Relaxed structures: NaGaSTe

In NaGaSTe, every Ga atom was replaced by Sc or In. Each began in the structure of NaGaSTe, and the atoms and the lattice relaxed within its symmetry.

NaGaSTe (Cc), relaxed in PBEsol+D3(BJ) (GPAW):
{"group": "Cc", "cell": {"a": 9.085, "b": 9.897, "c": 6.147, "beta": 132.01}, "sites": [["Ga", "4a", 0.0335, 0.3893, 0.0755], ["Na", "4a", 0.0142, 0.1425, 0.4766], ["S", "4a", 0.1217, 0.4067, 0.5207], ["Te", "4a", 0.1657, 0.1503, 0.1046]]}

NaGaSTe (Cc), relaxed in r2SCAN+SOC (our DFT code):
{"group": "Cc", "cell": {"a": 9.348, "b": 9.797, "c": 6.414, "beta": 131.02}, "sites": [["Ga", "4a", 0.4658, 0.11, 0.0075], ["Na", "4a", 0.4954, 0.3547, 0.4675], ["S", "4a", 0.378, 0.0883, 0.2648], ["Te", "4a", 0.3256, 0.3486, 0.7672]]}

NaGaSTe (Cc), relaxed in WC (SIESTA):
{"group": "Cc", "cell": {"a": 9.388, "b": 9.94, "c": 6.331, "beta": 131.78}, "sites": [["Ga", "4a", 0.466, 0.1099, 0.0078], ["Na", "4a", 0.4923, 0.3571, 0.4598], ["S", "4a", 0.3787, 0.091, 0.2707], ["Te", "4a", 0.3279, 0.3488, 0.7689]]}

NaScSTe (started in Cc), relaxed in PBEsol (our DFT code) (doubtful: it relaxed to a cell whose proportions differ from the given one's by over 8%):
{"group": "Ima2", "cell": {"a": 5.685, "b": 11.383, "c": 6.152}, "sites": [["Na", "4b", 0.25, 0.1085, 0.7843], ["S", "4b", 0.25, 0.6472, 0.2549], ["Sc", "4b", 0.25, 0.6434, 0.859], ["Te", "4b", 0.25, 0.1086, 0.2792]]}

NaScSTe (started in Cc), relaxed in r2SCAN+SOC (our DFT code):
{"group": "Ima2", "cell": {"a": 5.74, "b": 11.438, "c": 6.287}, "sites": [["Na", "4b", 0.25, 0.1083, 0.7857], ["S", "4b", 0.25, 0.6476, 0.2502], ["Sc", "4b", 0.25, 0.6431, 0.8615], ["Te", "4b", 0.25, 0.1091, 0.28]]}

NaScSTe (Cc), relaxed in WC (SIESTA):
{"group": "Cc", "cell": {"a": 8.371, "b": 11.44, "c": 5.724, "beta": 133.12}, "sites": [["Na", "4a", 0.1997, 0.1093, 0.5331], ["S", "4a", 0.1736, 0.1475, 0.0073], ["Sc", "4a", 0.274, 0.3564, 0.108], ["Te", "4a", 0.1949, 0.3912, 0.5289]]}

NaInSTe (Cc), relaxed in WC (SIESTA):
{"group": "Cc", "cell": {"a": 9.832, "b": 9.991, "c": 6.815, "beta": 131.52}, "sites": [["In", "4a", 0.4627, 0.1136, 0.9978], ["Na", "4a", 0.0048, 0.1505, 0.9981], ["S", "4a", 0.3654, 0.1018, 0.2551], ["Te", "4a", 0.332, 0.364, 0.7561]]}

NaInSTe (Cc), held on the lattice of NaGaSTe, relaxed in r2SCAN (our DFT code):
{"group": "Cc", "cell": {"a": 9.347, "b": 9.798, "c": 6.412, "beta": 131.04}, "sites": [["In", "4a", 0.4661, 0.1128, 0.0072], ["Na", "4a", 0.4925, 0.3556, 0.4615], ["S", "4a", 0.3635, 0.1062, 0.2733], ["Te", "4a", 0.3428, 0.3641, 0.7651]]}

NaInSTe (Cc), held on the lattice of NaGaSTe, relaxed in PBEsol (our DFT code):
{"group": "Cc", "cell": {"a": 9.34, "b": 9.798, "c": 6.348, "beta": 131.49}, "sites": [["In", "4a", 0.4661, 0.1125, 0.0089], ["Na", "4a", 0.492, 0.357, 0.4572], ["S", "4a", 0.3646, 0.1073, 0.2777], ["Te", "4a", 0.3422, 0.3633, 0.7633]]}

NaInSTe (Cc), held on the lattice of NaGaSTe, relaxed in r2SCAN+SOC (our DFT code):
{"group": "Cc", "cell": {"a": 9.349, "b": 9.797, "c": 6.414, "beta": 131.03}, "sites": [["In", "4a", 0.4661, 0.1128, 0.0071], ["Na", "4a", 0.4927, 0.3555, 0.4619], ["S", "4a", 0.3635, 0.1061, 0.2732], ["Te", "4a", 0.3426, 0.3642, 0.7649]]}

NaInSTe (Cc), held on the lattice of NaGaSTe, relaxed in WC (SIESTA):
{"group": "Cc", "cell": {"a": 9.388, "b": 9.941, "c": 6.335, "beta": 131.77}, "sites": [["In", "4a", 0.466, 0.1118, 0.01], ["Na", "4a", 0.489, 0.3593, 0.4484], ["S", "4a", 0.3662, 0.109, 0.2843], ["Te", "4a", 0.3437, 0.3623, 0.7644]]}
